Mg6O4SeS (P-3m1)

Mg6O4SeS was built from Mg3O2S (P-3m1; itself made from MgO by substitution) by making a 1 + 1 superlattice of S and Se (0001) planes ({111} on the underlying cubic axes).

Method
PBEsol: plane-wave DFT (Quantum ESPRESSO), gave the structure
SevenNet-l3i5: machine-learned potential, relaxed for itself

Computing times, on virtual CPUs of a shared server
Method | k-points | One run
PBEsol (Quantum ESPRESSO) | 11×11×2 | 85 s on 4 CPUs
SCAN (VASP) | 11×11×2 | not given
HSE03 (VASP) | 6×6×1 | not given
SevenNet-l3i5 | n/a | 1.3 s on 1 CPU
One run is the wall time to compute the 12-atom cell from scratch, at fixed geometry with those k-points, plus any analysis of its bands, orbitals and charges, which differs between methods.

The density of states is a broadened average over interpolated bands, and can be 20% or more from the value at the Fermi level itself. The formation energy's elemental references include the S8 molecule.

Structure
The crystal is trigonal, P-3m1 (No. 164), with a = 3.243 Å, c = 16.205 Å. Its sites are O 2d (2/3, 1/3, 0.1812), 2d (1/3, 2/3, 0.3275); Mg 2c (0, 0, 0.2557), 2d (1/3, 2/3, 0.1099), 2d (2/3, 1/3, 0.4016); Se 1a (0, 0, 0); S 1b (0, 0, 1/2).

Properties
Formation energy (eV/atom): PBEsol gives −2.056, SevenNet-l3i5 gives −1.965
Volume per atom (Å³): PBEsol gives 12.30, SevenNet-l3i5 gives 12.91
Bulk modulus (GPa): SevenNet-l3i5 gives 118
Density of states within 0.4 eV of E_F (states/eV per atom): PBEsol gives 0.04

It has no band gap in PBEsol.

Stability
At 0 K, SevenNet-l3i5 finds no imaginary vibration in a supercell of 48 atoms.